Relaxed structures: ZnHgSeTe

The amount of I in ZnHgSeTe was varied, by putting it in place of one Te atom in cells of 32 and 16 atoms. In each cell the atoms and the lattice relaxed.

I substituting for Te in ZnHgSeTe (Pmm2), 12.5% I, relaxed in PBE (GPAW):
{"group": "Fmm2", "cell": {"a": 17.289, "b": 17.751, "c": 12.643}, "sites": [["Hg", "8d", 0.1256, 0, 0.6199], ["Hg", "8d", 0.1415, 0, 0.0979], ["Hg", "16e", 0.1249, 0.2498, 0.617], ["I", "4a", 0, 0, 0.2678], ["Se", "16e", 0.1253, 0.1274, 0.9856], ["Se", "16e", 0.1253, 0.1244, 0.491], ["Te", "4a", 0, 0, 0.7645], ["Te", "8b", 0.25, 0.25, 0.2626], ["Te", "8c", 0, 0.249, 0.2639], ["Te", "8d", 0.2476, 0, 0.2659], ["Zn", "8c", 0, 0.1255, 0.8803], ["Zn", "8c", 0, 0.1308, 0.3929], ["Zn", "16e", 0.2483, 0.1267, 0.3816]]}

I substituting for Te in ZnHgSeTe (Pmm2), 25% I, relaxed in PBE (GPAW):
16
Lattice="-8.6028 0 0 4.3014 4.4796 6.3941 -4.3014 4.4796 -6.3941" pbc="T T T"
I -10.754 4.48 -4.579
Te -6.452 4.48 -4.56
Zn -6.452 2.211 -3.12
Zn -6.452 6.748 -3.12
Zn -2.151 2.146 -3.006
Zn -2.151 6.813 -3.006
Se -8.587 2.293 -1.746
Se -4.317 2.293 -1.746
Se -8.587 6.667 -1.746
Se -4.317 6.667 -1.746
Hg -8.615 4.48 -0.083
Hg -4.289 4.48 -0.083
Te -6.452 4.48 1.799
Te -2.151 4.48 1.796
Hg 0.282 4.48 6.079
Hg 4.02 4.48 6.079
